Crystal record: Sc3SbIn2F14 (Imm2)

Sc3SbIn2F14 was derived from Sc2InF7 (Cmmm) by replacing 25% of the Sc by Lu in an ordered pattern, then replacing Lu by Sb.

We optimised the atoms and lattice with plane-wave r2SCAN in VASP, keeping the symmetry. We then ran the hybrid HSE06 (VASP) on the result. For comparison we relaxed it with PBEsol (GPAW).

Computing times, on virtual CPUs of a shared Intel Xeon server
Method | k-points | One run
r2SCAN (VASP) | 4×4×4 | not given
PBEsol (GPAW) | 4×4×4 | 7.5 min on 8 CPUs
SCAN (GPAW) | 4×4×4 | 94 min on 8 CPUs
HSE06 (VASP) | 2×2×2 | not given
N12-SX (VASP) | 2×2×2 | not given
HSE06+BSE (VASP) | 4×4×4 | not given
One run is the wall time to compute the 20-atom cell from scratch, at fixed geometry with those k-points, plus any analysis of its bands, orbitals and charges, which differs between methods. The time of a method with +BSE in its name includes its semilocal bands and screening, but not the run whose gap it borrows.

Spin-orbit coupling is left out of the properties listed below, though the crystal holds Sb. Optical values are for the mean permittivity over polarisations, from direct transitions, broadened by 0.1 eV or more, and lack excitons, local fields and phonons. They have a k-mesh of their own (6×6×6), which can leave them a few per cent off. For HSE06 they come from the transitions of r2SCAN, all moved by the difference between the direct gaps, which can jump by a few tenths of an eV where that gap changes its k-point or its bands. The onset of absorption is not the band gap. In tests on known crystals, it was typically 23% too low in PBEsol and 8% too low in r2SCAN, but 9% too high with the hybrid HSE06.

The crystal is orthorhombic (Imm2). Its primitive cell in extended XYZ format, in Å:
20
Lattice="-6.6865 0 0 3.3432 -5.4678 4.1535 -3.3432 5.4678 4.1535" pbc="T T T"
F -3.343 -5.415 4.154
F 0 -0.096 4.154
F -6.686 2.094 6.316
F -6.686 2.094 1.991
F 0 -2.165 6.229
F 0 -2.165 2.078
F -5.337 4 4.154
F -2.062 -1.661 4.154
F -1.252 -3.88 4.154
F -4.534 1.647 4.154
F 1.252 -3.88 4.154
F -2.153 1.647 4.154
F -8.036 4 4.154
F -4.624 -1.661 4.154
Sb -6.686 2.044 4.154
Sc -3.343 -3.368 4.154
Sc 0 -2.168 4.154
Sc -3.343 3.452 4.154
In -3.343 0.006 2.024
In -3.343 0.006 6.283

Property | Method and value
Band gap (eV) | r2SCAN gives 4.05, HSE06 gives 5.02, PBEsol gives 3.75
Formation energy (eV/atom) | r2SCAN gives −3.384, PBEsol gives −3.118
Volume per atom (Å³) | r2SCAN gives 15.19, PBEsol gives 14.98
Onset of strong absorption (10 per μm), in eV | r2SCAN gives 4.56, HSE06 gives 5.54, PBEsol gives 4.19

In r2SCAN the valence edge is mainly F p and Sb s; the conduction edge is mainly Sc d. Excitons were added by the Bethe-Salpeter equation (HSE06+BSE, in VASP), on PBEsol bands moved rigidly to the gap of HSE06. In tests, such excitons' binding energies lay up to 35% above those of published calculations. The ions are held still. In a polar crystal their screening weakens the real binding, at times severalfold if it is well under 1 eV. The equation's k-mesh and limited bands can put its refractive index 5% off, or 10% near the absorption edge. HSE06's gap is often 1 to 3 eV too narrow in a wide-gap crystal, and about 1 eV in a thin film, which puts the excitons too low by as much, and an index up to 15% too high. In HSE06+BSE, the lowest direct exciton's binding energy is 1.01 eV, the lowest bright exciton's energy is 4.27 eV, the onset of strong absorption is 4.18 eV and the mean refractive index at 589 nm is 1.88. The binding energy counts from the smallest direct gap, and that exciton is dark or weak.

At 0 K, the machine-learned potential PET-MAD-S 1.6 finds it unstable, with imaginary vibration at the zone centre (down to 87i cm⁻¹).